Relaxed structures: Au3Mg4

In Au3Mg4, a fraction x of the Mg atoms was replaced by Cu. Every composition used one cell of 14 atoms with 8 of these sites, and the atoms and the lattice relaxed.

Au3Mg4 (Fmmm), relaxed in r2SCAN:
{"group": "Fmmm", "cell": {"a": 5.0, "b": 5.003, "c": 20.71}, "sites": [["Au", "4a", 0, 0, 0], ["Au", "8i", 0, 0, 0.2937], ["Mg", "8i", 0, 0, 0.1551], ["Mg", "8i", 0, 0, 0.4312]]}

Au3Mg4 (Fmmm), relaxed in PBEsol:
{"group": "Fmmm", "cell": {"a": 4.978, "b": 4.98, "c": 20.61}, "sites": [["Au", "4a", 0, 0, 0], ["Au", "8i", 0, 0, 0.2925], ["Mg", "8i", 0, 0, 0.1548], ["Mg", "8i", 0, 0, 0.4311]]}

Au6Mg5Cu3 (Amm2), unstable to distortion according to a learned potential, relaxed in PBEsol:
{"group": "Amm2", "cell": {"a": 4.789, "b": 4.787, "c": 19.851}, "sites": [["Au", "2a", 0, 0, 0.0005], ["Au", "2a", 0, 0, 0.289], ["Au", "2a", 0, 0, 0.7082], ["Au", "2b", 0.5, 0, 0.2049], ["Au", "2b", 0.5, 0, 0.5002], ["Au", "2b", 0.5, 0, 0.7874], ["Cu", "2a", 0, 0, 0.1475], ["Cu", "2b", 0.5, 0, 0.6475], ["Cu", "2b", 0.5, 0, 0.9277], ["Mg", "2a", 0, 0, 0.4339], ["Mg", "2a", 0, 0, 0.5773], ["Mg", "2a", 0, 0, 0.8533], ["Mg", "2b", 0.5, 0, 0.0701], ["Mg", "2b", 0.5, 0, 0.3524]]}

Au3Mg2Cu2 (I4mm), relaxed in r2SCAN:
{"group": "I4mm", "cell": {"a": 3.36, "c": 19.812}, "sites": [["Au", "2a", 0, 0, 0.2907], ["Au", "2a", 0, 0, 0.7055], ["Au", "2a", 0, 0, 0.999], ["Cu", "2a", 0, 0, 0.1456], ["Cu", "2a", 0, 0, 0.4298], ["Mg", "2a", 0, 0, 0.5702], ["Mg", "2a", 0, 0, 0.8592]]}

Au3Mg2Cu2 (started in I4mm), relaxed in PBEsol:
{"group": "Fmm2", "cell": {"a": 4.714, "b": 4.715, "c": 19.756}, "sites": [["Au", "4a", 0, 0, 0.0014], ["Au", "4a", 0, 0, 0.2937], ["Au", "4a", 0, 0, 0.7104], ["Cu", "4a", 0, 0, 0.5702], ["Cu", "4a", 0, 0, 0.8542], ["Mg", "4a", 0, 0, 0.1408], ["Mg", "4a", 0, 0, 0.4292]]}

Au6MgCu7 (Amm2), unstable to distortion according to a learned potential, relaxed in PBEsol:
{"group": "Amm2", "cell": {"a": 4.348, "b": 4.349, "c": 21.007}, "sites": [["Au", "2a", 0, 0, 0.0031], ["Au", "2a", 0, 0, 0.2927], ["Au", "2a", 0, 0, 0.7046], ["Au", "2b", 0.5, 0, 0.2045], ["Au", "2b", 0.5, 0, 0.503], ["Au", "2b", 0.5, 0, 0.7934], ["Cu", "2a", 0, 0, 0.1337], ["Cu", "2a", 0, 0, 0.5762], ["Cu", "2a", 0, 0, 0.8625], ["Cu", "2b", 0.5, 0, 0.0749], ["Cu", "2b", 0.5, 0, 0.3627], ["Cu", "2b", 0.5, 0, 0.6337], ["Cu", "2b", 0.5, 0, 0.9261], ["Mg", "2a", 0, 0, 0.4288]]}

Au3Cu4 (started in Fmmm), relaxed in PBEsol:
{"group": "I4/mmm", "cell": {"a": 3.006, "c": 21.37}, "sites": [["Au", "2a", 0, 0, 0], ["Au", "4e", 0, 0, 0.2954], ["Cu", "4e", 0, 0, 0.132], ["Cu", "4e", 0, 0, 0.4269]]}
